Crystal record: Sr10MgCd (I4/mmm)

Sr10MgCd was derived from Ca5Mg (P4/mmm) by replacing 50% of the Mg by Cd in an ordered pattern, then replacing Ca by Sr.

The geometry is from PBEsol (our DFT code, 420 eV cutoff) under symmetry constraints. Values from the hybrid HSE06 (our DFT code), the machine-learned potential MACE-MPA-0 and r2SCAN (our DFT code) follow a separate relaxation.

Computing times, on virtual CPUs of a shared AMD EPYC server
Method | k-points | One run
PBEsol (our DFT code) | 5×5×5 | 62 s on 1 CPU
r2SCAN (our DFT code) | 5×5×5 | 82 s on 1 CPU
v2-sregTM (VASP) | 5×5×5 | not given
HSE06 (our DFT code) | 5×5×5 | 70 s on 12 CPUs
MACE-MPA-0 | n/a | under 1 s on 1 CPU
One run is the wall time to compute the 12-atom cell from scratch, at fixed geometry with those k-points, plus any analysis of its bands, orbitals and charges, which differs between methods.

HSE06 tends to make a metal's bands too wide and its moments too large, so a GGA is often nearer to measurement. The density of states is a broadened average over interpolated bands, and can be 20% or more from the value at the Fermi level itself.

Formation energy (eV/atom): PBEsol gives −0.053, HSE06 gives −0.049, MACE-MPA-0 gives −0.061, r2SCAN gives −0.056
Volume per atom (Å³): PBEsol gives 45.69, HSE06 gives 49.83, MACE-MPA-0 gives 48.31, r2SCAN gives 49.28
Bulk modulus (GPa): PBEsol gives 15, MACE-MPA-0 gives 14, r2SCAN gives 14
Density of states within 0.4 eV of E_F (states/eV per atom): PBEsol gives 1.23, HSE06 gives 0.94, r2SCAN gives 1.11
Shear modulus (GPa): PBEsol gives 8, MACE-MPA-0 gives 9, r2SCAN gives 7
Debye temperature from elasticity (K): PBEsol gives 153, MACE-MPA-0 gives 157, r2SCAN gives 140

It has no band gap in PBEsol, and the states at the Fermi level are mainly Sr d and Sr p. It has none in HSE06 either.

At 0 K, PBEsol finds no imaginary vibration at the zone centre.

The crystal is tetragonal (I4/mmm). Its primitive cell in POSCAR format:
Sr10MgCd
1.0
-4.1625 4.1625 0
-4.1625 -4.1625 0
4.1625 0 15.8205
Cd Mg Sr
1 1 10
Direct
0.25 0.75 0.5
0.75 0.25 0.5
0 0 0
0.5 0.5 0
0.1896 0.1896 0.3793
0.6896 0.6896 0.3793
0.3104 0.3104 0.6207
0.8104 0.8104 0.6207
0.0945 0.5945 0.1891
0.5953 0.0953 0.1907
0.4055 0.9055 0.8109
0.9047 0.4047 0.8093